Monoclinic Rb4ZnCdGeSn from first principles

This crystal was derived from Rb4Zn2PbSn (Amm2) by replacing 50% of the Zn by Cd in an ordered pattern, then replacing Pb by Ge.

Method
VASP relaxed the cell in HSE06, with PBE PAW potentials (Zn, Ge_d, Rb_sv, Cd, Sn_d), a 500 eV cutoff, Gaussian smearing of 0.02 eV, 25% exact exchange screened at 0.2 1/Å, and energies, forces and stresses corrected to twice the k-points along each axis by r2SCAN's change. A copy was also relaxed with r2SCAN (VASP) and the machine-learned potential MACE-MPA-0.

Computing times, on virtual CPUs of a shared Intel Xeon server
Method | k-points | One run
HSE06 (VASP) | 3×3×3 | 8.7 min on 16 CPUs
r2SCAN (VASP) | 4×4×4 | 4.7 min on 4 CPUs
mBJ (VASP) | 4×4×4 | 5.7 min on 1 CPU
MGGAC (VASP) | 4×4×4 | 7.5 min on 2 CPUs
r2SCANh (VASP) | 2×2×2 | 2.3 min on 6 CPUs
MACE-MPA-0 | n/a | under 1 s on 1 CPU
One run is the wall time to compute the 8-atom cell from scratch, at fixed geometry with those k-points, plus any analysis of its bands, orbitals and charges, which differs between methods. Semilocal runs correct the energies, forces and stresses of HSE06 (VASP) for a coarse k-mesh, and a single run's time leaves them out.

The HSE06 k-mesh is coarse, which can put its gap about 0.05 eV off.

Properties
Property | Method and value
Band gap (eV) | HSE06 gives 0.66, r2SCAN gives 0.51
Formation energy (eV/atom) | HSE06 gives −0.149, r2SCAN gives −0.222, MACE-MPA-0 gives −0.121
Volume per atom (Å³) | HSE06 gives 39.45, r2SCAN gives 38.48, MACE-MPA-0 gives 39.34
Bulk modulus (GPa) | MACE-MPA-0 gives 11

In HSE06 the gap is indirect.

Stability
At 0 K, MACE-MPA-0 finds no imaginary vibration in a supercell of 64 atoms.

Structure
The crystal is monoclinic (Cm). Its primitive cell in JSON:
{"lattice_angstrom": [[6.6554, 0.0, 0.0492], [0.0304, 5.654, 4.1939], [0.0304, -5.654, 4.1939]], "species": ["Cd", "Zn", "Rb", "Rb", "Rb", "Rb", "Sn", "Ge"], "fractional": [[0.2348, 0.647, 0.647], [0.7627, 0.6426, 0.6426], [0.9997, 0.1888, 0.8447], [0.9997, 0.8447, 0.1888], [0.5019, 0.4709, 0.1382], [0.5019, 0.1382, 0.4709], [0.5134, 0.8899, 0.8899], [0.986, 0.4099, 0.4099]]}